Relaxed structures from a DFT study of Cu on B's site in BN (P63/mmc)

They can include metastable forms and reference structures, such as a clean host or a free molecule. Learned potentials proposed many of the starting structures, and made any amorphous part.

A periodic cell (B47CuN48, charge +1, net moment 3 μB), relaxed in DD-RSH-CAM:
96
Lattice="3.7508 -6.4965 6.5286 -7.5016 0 6.5286 -5.001 -8.662 0" pbc="T T T"
N -3.749 -3.595 1.544
B -2.498 -2.887 1.547
N -2.512 -1.452 1.54
B -3.73 -9.451 1.632
N -6.369 -7.985 1.646
B -2.433 -7.206 1.632
N -2.493 -5.779 1.569
B -1.24 -5.05 1.569
B -3.737 -5.031 1.56
N -1.248 -3.612 1.558
B 0.002 -2.897 1.569
N 0.005 -1.449 1.568
B -1.264 -0.737 1.556
N -5.022 -5.633 1.668
N -3.624 -8.015 1.885
Cu -5.057 -7.201 2.789
B -3.749 -12.274 4.896
N -2.5 -11.551 4.896
N -5.001 -11.549 4.905
B -7.509 -10.11 4.921
B -5.001 -10.113 4.939
B -2.492 -10.113 4.918
N -8.752 -9.383 4.91
N -3.748 -9.387 4.942
N -1.249 -9.384 4.894
B -8.761 -7.943 4.913
B -1.239 -7.943 4.911
N -7.502 -7.219 4.943
N -4.998 -7.218 4.851
N -2.496 -7.219 4.937
N 0.003 -7.218 4.883
B -7.509 -5.771 4.928
B -2.494 -5.771 4.935
B 0.004 -5.774 4.889
N -6.252 -5.051 4.938
N -1.25 -5.053 4.901
N 1.252 -5.053 4.882
N -3.749 -5.05 4.948
B -6.254 -3.599 4.906
B -3.751 -3.601 4.919
B -1.25 -3.609 4.904
N -5.001 -2.886 4.903
N -2.501 -2.887 4.909
B -5.004 -1.442 4.892
N -6.253 -9.386 4.952
B -6.278 -7.958 4.963
B -3.722 -7.957 4.96
B -5 -5.741 4.961
B -3.8 -13.703 8.083
N -6.264 -12.269 8.129
N -3.777 -12.259 8.083
B -7.506 -11.553 8.144
B -5.021 -11.54 8.115
B -2.545 -11.513 8.087
N -9.984 -10.131 8.139
N -7.499 -10.108 8.145
N -5.009 -10.098 8.128
N -2.516 -10.076 8.089
B -8.735 -9.395 8.147
B -6.251 -9.38 8.142
B -3.765 -9.369 8.117
B -1.255 -9.373 8.091
N -8.721 -7.945 8.137
N -6.242 -7.938 8.137
N -3.755 -7.931 8.126
N -1.257 -7.936 8.103
B -7.477 -7.214 8.136
B -4.997 -7.213 8.147
B -2.504 -7.215 8.126
B -0.011 -7.218 8.088
N -7.497 -5.775 8.125
N -5.005 -5.774 8.141
N -2.511 -5.776 8.134
N -0.034 -5.776 8.084
B -6.25 -5.054 8.136
B -3.754 -5.058 8.146
B -1.271 -5.049 8.117
N -6.251 -3.614 8.126
N -3.75 -3.619 8.145
B -4.994 -2.912 8.137
B -7.504 -14.437 11.407
N -8.75 -13.715 11.403
N -6.252 -13.715 11.43
B -8.751 -12.275 11.416
B -6.253 -12.271 11.418
N -7.501 -11.55 11.415
N -5 -11.549 11.427
B -7.499 -10.108 11.411
B -5.002 -10.104 11.41
N -6.251 -9.384 11.402
N -3.751 -9.383 11.413
B -6.248 -7.94 11.404
B -3.751 -7.938 11.407
N -4.999 -7.218 11.403
N -2.5 -7.218 11.417
B -4.998 -5.774 11.409

A periodic cell (B47CuN48, charge -2), relaxed in DD-RSH-CAM:
96
Lattice="3.7508 -6.4965 6.5286 -7.5016 0 6.5286 -5.001 -8.662 0" pbc="T T T"
N -3.752 -3.575 1.498
B -2.512 -2.881 1.509
N -2.531 -1.461 1.497
B -1.267 -5.056 1.601
N -1.253 -3.609 1.564
B -0.006 -2.873 1.596
N 0 -1.452 1.644
B -3.713 -9.384 1.658
B -2.482 -7.252 1.664
N -2.495 -5.772 1.656
B -3.779 -5.024 1.668
B -1.288 -0.712 1.651
N -6.397 -8.018 1.817
N -3.61 -8.023 1.777
N -5.007 -5.603 1.854
Cu -4.991 -7.235 2.892
B -3.748 -12.273 4.905
N -5 -11.552 4.901
N -2.5 -11.55 4.899
B -7.501 -10.105 4.893
B -5.001 -10.108 4.913
B -2.502 -10.107 4.904
N -8.752 -9.384 4.886
N -6.253 -9.388 4.926
N -3.75 -9.389 4.924
N -1.25 -9.384 4.882
B -8.755 -7.938 4.905
B -6.259 -7.943 4.896
B -3.746 -7.944 4.887
B -1.25 -7.94 4.888
N -7.508 -7.216 4.928
N -2.495 -7.216 4.915
N 0.002 -7.218 4.877
B -7.504 -5.774 4.916
B -5.002 -5.767 4.891
B -2.498 -5.773 4.902
B 0.003 -5.774 4.891
N -1.247 -5.051 4.891
N 1.252 -5.053 4.894
N -6.256 -5.048 4.927
N -3.746 -5.049 4.92
B -6.252 -3.609 4.896
B -3.75 -3.61 4.89
B -1.249 -3.609 4.89
N -5.001 -2.886 4.883
N -2.5 -2.887 4.885
B -5.002 -1.442 4.886
N -5.001 -7.218 4.976
B -1.26 -9.371 8.046
N -1.272 -7.928 8.05
B -0.016 -7.217 8.045
N -6.255 -12.273 8.12
B -7.493 -11.556 8.115
B -4.988 -11.557 8.146
N -9.965 -10.147 8.085
N -7.484 -10.116 8.112
N -5.002 -10.102 8.124
N -2.526 -10.06 8.065
B -8.735 -9.394 8.095
B -6.241 -9.388 8.116
B -3.758 -9.366 8.09
N -8.699 -7.952 8.089
N -6.236 -7.942 8.117
N -3.763 -7.924 8.101
B -7.484 -7.222 8.106
B -5.003 -7.21 8.115
B -2.511 -7.213 8.082
N -7.498 -5.776 8.124
N -5.009 -5.771 8.123
N -2.521 -5.774 8.1
N -0.053 -5.776 8.062
B -3.759 -5.056 8.113
B -1.269 -5.055 8.091
B -6.261 -5.048 8.122
N -6.249 -3.613 8.121
N -3.742 -3.622 8.112
B -4.99 -2.902 8.104
B -3.771 -13.745 8.206
N -3.763 -12.264 8.209
B -2.484 -11.516 8.218
B -7.503 -14.435 11.439
N -8.751 -13.715 11.421
N -6.253 -13.713 11.426
B -8.753 -12.274 11.44
B -6.254 -12.271 11.433
N -7.503 -11.549 11.42
N -5.004 -11.547 11.429
B -7.503 -10.107 11.417
B -5.002 -10.105 11.419
N -6.252 -9.383 11.404
N -3.752 -9.383 11.414
B -6.249 -7.939 11.414
B -3.75 -7.939 11.423
N -4.999 -7.218 11.414
N -2.5 -7.218 11.415
B -4.998 -5.773 11.437
